Crystal record: Sr4AuCd3 (Pmm2)

Sr4AuCd3 was modelled from Sr4AuZn3 (Pmm2) by replacing Zn by Cd.

How was it computed?
We optimised the atoms and lattice with plane-wave r2SCAN in our DFT code, keeping the symmetry. For comparison we relaxed it with the hybrid HSE06 (our DFT code) and PBEsol (our DFT code).

Computing times, on virtual CPUs of a shared AMD EPYC server
Method | k-points | One run
r2SCAN (our DFT code) | 8×8×3 | 2.3 min on 1 CPU
PBEsol (our DFT code) | 8×8×3 | 96 s on 1 CPU
SCAN+rVV10 (VASP) | 8×8×3 | not given
r2SCAN+rVV10 (our DFT code) | 8×8×3 | 79 s on 1 CPU
HSE06 (our DFT code) | 7×7×3 | 55 s on 8 CPUs
HSE12 (our DFT code) | 7×7×3 | 56 s on 8 CPUs
One run is the wall time to compute the 8-atom cell from scratch, at fixed geometry with those k-points, plus any analysis of its bands, orbitals and charges, which differs between methods.

r2SCAN: This metal's shear constants change too much with the k-mesh or smearing to give. HSE06 tends to make a metal's bands too wide and its moments too large, so a GGA is often nearer to measurement. The density of states is a broadened average over interpolated bands, and can be 20% or more from the value at the Fermi level itself.

Where are the atoms?
The crystal is orthorhombic (Pmm2). Its primitive cell in fractional coordinates:
a, b, c = 4.548, 4.885, 12.2 Å; α, β, γ = 90°, 90°, 90°
Cd 0 0.5 0.5838
Cd 0.5 0 0.2151
Cd 0.5 0.5 0.0765
Sr 0 0 0.9918
Sr 0 0.5 0.2948
Sr 0.5 0 0.5155
Sr 0.5 0.5 0.7872
Au 0 0 0.7162

What is known of its stability?
At 0 K, PBEsol finds no imaginary vibration at the zone centre, though the machine-learned potential SevenNet-0 finds a vibration that is very soft or unstable.

What does the calculation predict?
Property | Method and value
Formation energy (eV/atom) | r2SCAN gives −0.441, HSE06 gives −0.391, PBEsol gives −0.393
Volume per atom (Å³) | r2SCAN gives 33.88, HSE06 gives 34.81, PBEsol gives 32.41
Bulk modulus (GPa) | r2SCAN gives 28, PBEsol gives 28
Density of states at E_F (states/eV per atom) | r2SCAN gives 0.80, HSE06 gives 0.68, PBEsol gives 0.85
Shear modulus (GPa) | PBEsol gives 10
Debye temperature from elasticity (K) | PBEsol gives 140

It has no band gap in r2SCAN, and the states at the Fermi level are mainly Cd p and Sr d. It has none in HSE06 or HSE12 either. Local-orbital vdW-DF2 in the program SIESTA disagrees on the formation energy, giving −0.567 eV/atom.